Crystal record: Mg4Zn2S3Te3 (P3m1)

This crystal was derived from Cd4Zn2S3Te3 (P3m1; itself made from CdTe by substitution) by replacing Cd by Mg.

PBEsol: plane-wave DFT (VASP), gave the structure
HSE06: hybrid DFT (VASP), relaxed for itself
PET-OMat-S+D3(BJ): machine-learned potential, relaxed for itself

Computing times, on virtual CPUs of a shared Intel Xeon server
Method | k-points | One run
PBEsol (VASP) | 8×8×2 | 2.7 min on 1 CPU
HSE06 (VASP) | 4×4×1 | 2 min on 16 CPUs
r2SCANh (VASP) | 4×4×1 | 2.5 min on 16 CPUs
PET-OMat-S+D3(BJ) | n/a | under 1 s on 1 CPU
One run is the wall time to compute the 12-atom cell from scratch, at fixed geometry with those k-points, plus any analysis of its bands, orbitals and charges, which differs between methods. Semilocal runs correct the energies, forces and stresses of HSE06 (VASP) and r2SCANh (VASP) for a coarse k-mesh, and a single run's time leaves them out.

Spin-orbit coupling is left out of the properties listed below, though the crystal holds Te. The formation energy's elemental references include the S8 molecule. The HSE06 k-mesh is coarse, which can put its gap about 0.1 eV off.

The crystal is trigonal, P3m1 (No. 156), with a = 4.194 Å, c = 20.540 Å. Its sites are S 1a (0, 0, 0.1254), 1c (2/3, 1/3, 0.4527), 1b (1/3, 2/3, 0.7968); Zn 1a (0, 0, 0.0121), 1c (2/3, 1/3, 0.3395); Mg 1b (1/3, 2/3, 0.1562), 1a (0, 0, 0.4835), 1b (1/3, 2/3, 0.6774), 1c (2/3, 1/3, 0.8290); Te 1b (1/3, 2/3, 0.2926), 1a (0, 0, 0.6194), 1c (2/3, 1/3, 0.9653). Zn has 1 S at 2.33 and 3 Te at 2.61 Å.

At 0 K, PBEsol finds no imaginary vibration at the zone centre.

Property | PBEsol | HSE06 | PET-OMat-S+D3(BJ)
Band gap (eV) | 1.35 | 2.26 | n/a
Formation energy (eV/atom) | −0.924 | −1.091 | −0.959
Volume per atom (Å³) | 26.07 | 26.49 | 25.90
Bulk modulus (GPa) | 49 | n/a | 51
Harmonic-mean electron mass (m_e) | 0.189 | 0.222 | n/a
Harmonic-mean hole mass (m_e) | 0.36 | 0.35 | n/a

In PBEsol the gap is direct; the valence edge is mainly Te p; the conduction edge is mainly S s, Mg s and Te s.